Magnetic moments of Ti6Co16Si7 (Fm-3m)

The starting structure is Materials Project mp-672677.

VASP relaxed the atoms and the lattice in PBE, with PBE PAW potentials (Si, Ti_pv, Co), a 520 eV cutoff, Gaussian smearing of 0.1 eV and 4×4×4 k-points along the computed cell's own vectors. The spins are collinear and spin–orbit coupling is left out, so no moment has an orbital part. An atom's moment is the part within a sphere round it, so the atoms' moments needn't add up to the cell's.

Computing times, on virtual CPUs of a shared server
Method | k-points | Work | Runs | Total CPU time
PBE (VASP) | 4×4×4 | 1 cell of 29 atoms, relaxed | 2 | 66 min
A total includes any relaxation, mostly from another method's geometry, and further runs for band edges, spin states, other properties or references, whose cells and meshes can differ.

The PBE formation energy is against the pure elements, each relaxed by the same method, and has no fitted corrections. In a test on known compounds, such values lay typically 0.05 eV per atom from measured enthalpies, and over 0.18 in one case of ten. It doesn't show whether the crystal is stable against other compounds.

The crystal is cubic, Fm-3m (No. 225), with a = 11.098 Å. These and the sites are of the conventional cell, and the computed one has 29 atoms.

Element | Site | Position | Spin moment in PBE (μB)
Si | 24d | 0, 1/4, 1/4 | 0.00
Si | 4b | 0, 0, 1/2 | 0.00
Ti | 24e | 0, 0, 0.2002 | 0.00
Co | 32f | 0.1192, 0.1192, 0.3808 | 0.00
Co | 32f | 0.1667, 0.1667, 0.1667 | 0.00

Property | Method and value
Net spin moment of the 29-atom cell | PBE gives 0.00 μB
Formation energy | PBE gives −0.619 eV/atom
Volume | PBE gives 11.78 Å³ per atom

In PBE the state given has no atom with a moment of 0.1 μB or more, and no gap or one of under 0.1 eV. Its spins started with sizes of 2.5 μB on Co. The crystal was relaxed from a start with parallel spins. No antiparallel start was tried, and one might keep its moments. The relaxation kept the symmetry of the atoms and their starting spins. Any distortions of under 0.02 Å were then averaged out.